Cubic ScPdP from first principles

ScPdP was modelled from ScPdSb (F-43m) by replacing Sb by P.

Method
VASP relaxed the cell in r2SCAN, with PBE PAW potentials (P, Sc_sv, Pd), a 450 eV cutoff, Gaussian smearing of 0.02 eV. That geometry also served for the hybrid HSE06 (VASP).

Computing times, on virtual CPUs of a shared Intel Xeon server
Method | k-points | One run
r2SCAN (VASP) | 8×8×8 | not given
mBJ (VASP) | 8×8×8 | not given
mBEEF (VASP) | 8×8×8 | not given
HSE06 (VASP) | 5×5×5 | not given
r2SCANh (VASP) | 5×5×5 | not given
RPA@r2SCAN (VASP) | n/a | not given
PBEsol+DMFT (w2dynamics) | 18×18×18 | 5 min on 8 CPUs
One run is the wall time to compute the 3-atom cell from scratch, at fixed geometry with those k-points, plus any analysis of its bands, orbitals and charges, which differs between methods. The RPA's time for a cell covers about twenty starts of its program, on the primitive cell and several k-meshes, which count as one run. DMFT's k-points and times are for primitive cells, which can have fewer atoms, and one run covers its bands and all the iterations of its loop.

The formation energy's elemental references include orthorhombic P. A mobility here is the drift mobility that phonons alone allow, with no impurities, defects or alloy disorder; a Hall mobility can be 0.6 to 2 times that. It is from the Boltzmann equation at the r2SCAN geometry, with bands fitted to a separate HSE06 run and spin–orbit coupling added. The phonons and couplings are PBEsol's, as the program for them takes no meta-GGA. The phonons are adjusted to match the speeds of sound and zone-centre vibrations of r2SCAN (VASP), and PBEsol's permittivity is lowered by a rule tuned to measured ones. In tests with r2SCAN the mobility was 0.7 to 1.2 times the highest measured one for the purest crystals (Si, Ge, GaAs and InP). Across 33 crystals this ratio was typically 1.3, as it was with PBEsol, and between 0.8 and 5 in four cases out of five. A change of under about 10% can be numerical.

Structure
The crystal is cubic, F-43m (No. 216), with a = 5.978 Å. Its sites are Sc 4a (0, 0, 0); Pd 4c (1/4, 1/4, 1/4); P 4b (0, 0, 1/2).

Properties
Property | Method and value
Band gap (eV) | r2SCAN gives 0.68, HSE06 gives 0.95
Formation energy (eV/atom) | r2SCAN gives −1.132
Volume per atom (Å³) | r2SCAN gives 17.80
Electron mobility at 300 K (mean over directions), in cm²/(V s) | r2SCAN gives 60.9

In r2SCAN the gap is indirect; the valence edge is mainly Sc d and Pd p; the conduction edge is mainly Sc d and Pd d. Dynamical mean-field theory (PBEsol+DMFT in w2dynamics; U = 5.1 eV and J = 0.7 eV on Pd d; a static U of 2 eV on P p) describes the paramagnet at 600 K. Such results depend on U and J, and a gap is typically 0.6 eV off. The paramagnet is an insulator, whose states are 12% Pd d just below the gap and 12% just above. It has a gap of about 0.6 eV and no large unscreened d moment.

Stability
At 0 K, r2SCAN finds no imaginary vibration at the zone centre, though the machine-learned potential SevenNet-l3i5+D3(BJ) finds it unstable against strain. The RPA's numerical error is about 5 meV per atom in a crystal with a clear gap and 15 in one without, or at times three times that, so it doesn't resolve smaller differences. In RPA@r2SCAN (VASP), at the r2SCAN geometry, this crystal's formation energy from the elements is −1.064 eV/atom.